Hexagonal Sr2Ag2AsBi from first principles

The starting structure is that of EuAgAs (P6_3/mmc), with Eu replaced by Sr and half of the As replaced by Bi in one ordered arrangement.

Quantum ESPRESSO relaxed the cell in PBE, with GBRV 1.5 ultrasoft PBE pseudopotentials, cutoffs of 50 Ry for the orbitals and 400 Ry for the density, and Gaussian smearing of 0.1 eV. A copy was also relaxed with the machine-learned potential PET-MAD-S 1.6.

Computing times, on virtual CPUs of a shared server
Method | k-points | One run
PBE (Quantum ESPRESSO) | 10×10×5 | 1.9 min on 6 CPUs
r2SCAN (VASP) | 10×10×5 | not given
PET-MAD-S 1.6 | n/a | under 1 s on 1 CPU
One run is the wall time to compute the 6-atom cell from scratch, at fixed geometry with those k-points, plus any analysis of its bands, orbitals and charges, which differs between methods.

The density of states is a broadened average over interpolated bands, and can be 20% or more from the value at the Fermi level itself. The orbitals' densities at the program's own Fermi level add up to more than the PBE density of states. Two such values in three are over 10% too low, and some by half.

The crystal is hexagonal (P-6m2). Its primitive cell in JSON:
{"lattice_angstrom": [[4.7723, 0.0, 0.0], [-2.3861, 4.1329, 0.0], [0.0, 0.0, 8.6165]], "species": ["As", "Sr", "Sr", "Ag", "Ag", "Bi"], "fractional": [[0.3333, 0.6667, 0.0], [0.0, 0.0, 0.2377], [0.0, 0.0, 0.7623], [0.3333, 0.6667, 0.5], [0.6667, 0.3333, 0.0], [0.6667, 0.3333, 0.5]]}

At 0 K, PET-MAD-S 1.6 finds a vibration that is very soft or unstable.

Property | Method and value
Formation energy (eV/atom) | PBE gives −0.673, PET-MAD-S 1.6 gives −0.791
Volume per atom (Å³) | PBE gives 28.32, PET-MAD-S 1.6 gives 27.55
Bulk modulus (GPa) | PET-MAD-S 1.6 gives 45
Density of states at E_F (states/eV per atom) | PBE gives 0.06

It has no band gap in PBE.